Computed properties of Zr5TaSiC3 (P3m1)

This crystal was built from Ti5TaSiC3 (P3m1; itself made from Ti3C2 by substitution) by replacing Ti by Zr.

The geometry is from r2SCAN (VASP, 520 eV cutoff) under symmetry constraints. Values from PBEsol (VASP), the machine-learned potential PET-OMat-S and LDA (GPAW) follow a separate relaxation.

Computing times, on virtual CPUs of a shared Intel Xeon server
Method | k-points | One run
r2SCAN (VASP) | 12×12×2 | not given
PBEsol (VASP) | 12×12×2 | not given
LDA (GPAW) | 12×12×2 | 73 s on 8 CPUs
PET-OMat-S | n/a | under 1 s on 1 CPU
One run is the wall time to compute the 10-atom cell from scratch, at fixed geometry with those k-points, plus any analysis of its bands, orbitals and charges, which differs between methods.

A machine-learned potential finds that this structure, once disturbed, distorts and gains at least 110 meV per atom. The formation energy's elemental references include diamond-cubic C. Optical values are for the mean permittivity over polarisations, from direct transitions, broadened by 0.1 eV or more, and lack excitons, local fields and phonons. They have a k-mesh of their own (16×16×4), which can leave them a few per cent off. Free electrons have Gaussian fillings of 0.2 eV here, and an assumed damping of 0.1 eV. In tests on known metals, the reflectance of orange or red light was typically 5 points off, but up to 30 in coloured ones such as copper and gold. In tests on known crystals, the index and extinction at 193 nm were typically 0.1 off, and at times 0.6. The density of states is a broadened average over interpolated bands, and can be 20% or more from the value at the Fermi level itself.

The crystal is trigonal (P3m1). Its primitive cell in extended XYZ format, in Å:
10
Lattice="3.2704 0 0 -1.6352 2.8322 0 0 0 17.8908" pbc="T T T"
C 0 0 16.492
C 1.635 0.944 7.044
C 1.635 0.944 1.494
Si 0 0 10.506
Zr 0 0 5.783
Zr 0 0 2.69
Zr 1.635 0.944 12.604
Zr 0 1.888 0.09
Zr 0 1.888 8.344
Ta 1.635 0.944 15.462

At 0 K, PET-OMat-S finds it unstable, with imaginary vibration at the zone centre (down to 52i cm⁻¹).

Property | Method and value
Formation energy (eV/atom) | r2SCAN gives −0.605, PBEsol gives −0.559, PET-OMat-S gives −0.542, LDA gives −0.578
Volume per atom (Å³) | r2SCAN gives 16.57, PBEsol gives 16.11, PET-OMat-S gives 16.66, LDA gives 15.67
Reflectance at 589 nm (%) | r2SCAN gives 52.8, PBEsol gives 53.4
Refractive index at 589 nm | r2SCAN gives 3.24, PBEsol gives 3.23
Extinction coefficient at 193 nm | r2SCAN gives 1.90, PBEsol gives 1.97
Density of states at E_F (states/eV per atom) | r2SCAN gives 0.52, PBEsol gives 0.54, LDA gives 0.53

It has no band gap in r2SCAN, and the states at the Fermi level are mainly Zr d and Ta d.